Relaxed structures: TiGeO4

Films of TiGeO4 with (001) faces were cut to different thicknesses. Each has the bulk's composition, and bare surfaces. Indices refer to the conventional cell of the ordered crystal (P-421m). The in-plane lattice was held at the bulk's, and all atoms relaxed.

The (001) surface of TiGeO4 (P-421m), 5.9 Å film, relaxed in PBEsol (VASP):
12
Lattice="4.4961 0 0 0 4.4961 0 0 0 17.4113" pbc="T T F"
O 1.124 1.124 6.05
O 3.372 3.372 6.05
Ge 2.248 0 6.87
Ti 0 2.248 6.983
O 3.32 1.072 7.793
O 1.176 3.424 7.793
O 1.072 1.176 9.618
O 3.424 3.32 9.618
Ti 2.248 0 10.428
Ge 0 2.248 10.542
O 3.372 1.124 11.361
O 1.124 3.372 11.361

The (001) surface of TiGeO4 (P-421m), 11.8 Å film, relaxed in PBEsol (VASP):
24
Lattice="4.4961 0 0 0 4.4961 0 0 0 23.2945" pbc="T T F"
O 1.303 0.946 6.484
O 3.194 3.551 6.484
Ti 0 2.248 6.752
Ge 2.248 0 7.753
O 3.592 1.344 8.043
O 0.904 3.153 8.043
O 1.353 0.895 9.369
O 3.143 3.601 9.369
Ge 0 2.248 9.543
Ti 2.248 0 10.795
O 3.626 1.378 10.906
O 0.87 3.119 10.906
O 1.378 0.87 12.388
O 3.119 3.626 12.388
Ti 0 2.248 12.5
Ge 2.248 0 13.752
O 3.601 1.353 13.926
O 0.895 3.143 13.926
O 1.344 0.904 15.252
O 3.153 3.592 15.252
Ge 0 2.248 15.542
Ti 2.248 0 16.542
O 3.551 1.303 16.811
O 0.946 3.194 16.811

The (001) surface of TiGeO4 (P-421m), 17.6 Å film, relaxed in PBEsol (VASP):
36
Lattice="4.4961 0 0 0 4.4961 0 0 0 29.1777" pbc="T T F"
O 1.304 0.944 6.493
O 3.192 3.552 6.493
Ti 0 2.248 6.738
Ge 2.248 0 7.773
O 3.594 1.346 8.037
O 0.902 3.15 8.037
O 1.356 0.892 9.377
O 3.14 3.604 9.377
Ge 0 2.248 9.514
Ti 2.248 0 10.833
O 3.628 1.38 10.89
O 0.868 3.116 10.89
O 1.384 0.864 12.408
Ti 0 2.248 12.434
O 3.112 3.632 12.408
Ge 2.248 0 13.834
O 3.606 1.358 13.891
O 0.89 3.138 13.891
O 1.358 0.89 15.287
Ge 0 2.248 15.343
O 3.138 3.606 15.287
Ti 2.248 0 16.744
O 3.632 1.384 16.769
O 0.864 3.112 16.769
O 1.38 0.868 18.288
Ti 0 2.248 18.345
O 3.116 3.628 18.288
Ge 2.248 0 19.663
O 3.604 1.356 19.801
O 0.892 3.14 19.801
O 1.346 0.902 21.141
O 3.15 3.594 21.141
Ge 0 2.248 21.404
Ti 2.248 0 22.439
O 3.552 1.304 22.685
O 0.944 3.192 22.685
